Relaxed structures: CoPdAu2In

In CoPdAu2In, every Co atom was replaced by Ni, Cu or Ag. Each began in the structure of CoPdAu2In, and the atoms and the lattice relaxed within its symmetry.

CoPdAu2In (P3m1), spin-polarized, relaxed in PBEsol:
{"group": "P3m1", "cell": {"a": 4.247, "c": 5.615}, "sites": [["Au", "1a", 0, 0, 0.0666], ["Au", "1b", "1/3", "2/3", 0.8286], ["Co", "1c", "2/3", "1/3", 0.2018], ["In", "1a", 0, 0, 0.5686], ["Pd", "1b", "1/3", "2/3", 0.3343]]}

NiPdAu2In (P3m1), relaxed in HSE06:
{"group": "P3m1", "cell": {"a": 4.258, "c": 5.667}, "sites": [["Au", "1a", 0, 0, 0.9365], ["Au", "1c", "2/3", "1/3", 0.1682], ["In", "1a", 0, 0, 0.4394], ["Ni", "1b", "1/3", "2/3", 0.7962], ["Pd", "1c", "2/3", "1/3", 0.6598]]}

CuPdAu2In (P3m1), relaxed in PBEsol:
{"group": "P3m1", "cell": {"a": 4.27, "c": 5.597}, "sites": [["Au", "1a", 0, 0, 0.9299], ["Au", "1c", "2/3", "1/3", 0.1656], ["Cu", "1b", "1/3", "2/3", 0.8145], ["In", "1a", 0, 0, 0.4306], ["Pd", "1c", "2/3", "1/3", 0.6594]]}

CuPdAu2In (P3m1), relaxed in HSE06:
{"group": "P3m1", "cell": {"a": 4.327, "c": 5.647}, "sites": [["Au", "1a", 0, 0, 0.9304], ["Au", "1c", "2/3", "1/3", 0.1642], ["Cu", "1b", "1/3", "2/3", 0.8168], ["In", "1a", 0, 0, 0.4325], ["Pd", "1c", "2/3", "1/3", 0.6561]]}

AgPdAu2In (P3m1), relaxed in PBEsol:
{"group": "P3m1", "cell": {"a": 4.443, "c": 5.539}, "sites": [["Ag", "1b", "1/3", "2/3", 0.8059], ["Au", "1a", 0, 0, 0.9491], ["Au", "1c", "2/3", "1/3", 0.1568], ["In", "1a", 0, 0, 0.4419], ["Pd", "1c", "2/3", "1/3", 0.6463]]}

AgPdAu2In (P3m1), relaxed in HSE06:
{"group": "P3m1", "cell": {"a": 4.51, "c": 5.584}, "sites": [["Ag", "1c", "2/3", "1/3", 0.1931], ["Au", "1a", 0, 0, 0.0505], ["Au", "1b", "1/3", "2/3", 0.844], ["In", "1a", 0, 0, 0.5568], ["Pd", "1b", "1/3", "2/3", 0.3556]]}

AgPdAu2In (P3m1), held on the lattice of CoPdAu2In, relaxed in PBEsol:
{"group": "P3m1", "cell": {"a": 4.247, "c": 5.615}, "sites": [["Ag", "1b", "1/3", "2/3", 0.7998], ["Au", "1a", 0, 0, 0.954], ["Au", "1c", "2/3", "1/3", 0.1644], ["In", "1a", 0, 0, 0.439], ["Pd", "1c", "2/3", "1/3", 0.6428]]}

AgPdAu2In (P3m1), held on the lattice of CoPdAu2In, relaxed in HSE06:
{"group": "P3m1", "cell": {"a": 4.345, "c": 5.659}, "sites": [["Ag", "1c", "2/3", "1/3", 0.1979], ["Au", "1a", 0, 0, 0.0469], ["Au", "1b", "1/3", "2/3", 0.838], ["In", "1a", 0, 0, 0.5589], ["Pd", "1b", "1/3", "2/3", 0.3583]]}
